Co3Rh5Zn4B4 (P1)

This crystal was derived from Rh2ZnB (Cmcm) by replacing 37.5% of the Rh by Co in an ordered pattern.

Our DFT code relaxed the cell in r2SCAN, with our DFT code's soft PAW datasets, plane waves to 500 eV, Gaussian smearing of 0.1 eV. That geometry also served for the hybrid HSE06 (our DFT code). A copy was also relaxed with PBEsol (our DFT code).

Computing times, on virtual CPUs of a shared AMD EPYC server
Method | k-points | One run
r2SCAN (our DFT code) | 7×6×7 | 4.4 min on 2 CPUs
r2SCAN (GPAW) | 7×6×7 | not given
PBEsol (our DFT code) | 7×6×7 | 2.3 min on 2 CPUs
r2SCAN (our DFT code, second run) | 7×6×7 | 2.4 min on 2 CPUs
HSE06 (our DFT code) | 7×6×7 | 3.3 min on 12 CPUs
One run is the wall time to compute the 16-atom cell from scratch, at fixed geometry with those k-points, plus any analysis of its bands, orbitals and charges, which differs between methods.

The properties listed below are for a state with no moment on Co. HSE06 tends to make a metal's bands too wide and its moments too large, so a GGA is often nearer to measurement. The density of states is a broadened average over interpolated bands, and can be 20% or more from the value at the Fermi level itself.

The crystal is triclinic (P1). Its primitive cell in POSCAR format:
Co3Rh5Zn4B4
1.0
-5.6687 0.0013 -0.0002
-1.4159 -5.6938 -0.0012
-2.8341 0.0018 5.5265
B Zn Co Rh
4 4 3 5
Direct
0.2719 0.4282 0.7523
0.7627 0.426 0.7518
0.2272 0.5789 0.2546
0.7239 0.5849 0.2609
0.8773 0.992 0.7417
0.3851 0.9917 0.7418
0.6173 0.9997 0.254
0.129 0.9987 0.2541
0.3254 0.6984 0.4991
0.8266 0.6985 0.4988
0.4238 0.3041 0.999
0.1787 0.2994 0.4929
0.6749 0.2978 0.501
0.9276 0.2883 0.0025
0.0743 0.7093 0.9978
0.5744 0.7041 0.9977

At 0 K, the machine-learned potential PET-OMat-S finds no imaginary vibration at the zone centre. Its r2SCAN energy of mixing from Rh2ZnB and Co2ZnB in the Cmcm structure is +34 meV/atom.

Property | r2SCAN | HSE06 | PBEsol
Formation energy (eV/atom) | −0.288 | n/a | −0.328
Volume per atom (Å³) | 11.15 | n/a | 11.02
Density of states within 0.4 eV of E_F (states/eV per atom) | 0.51 | 0.29 | 0.57

It has no band gap in r2SCAN, and the states at the Fermi level are mainly Co d and Rh d. It has none in HSE06 either.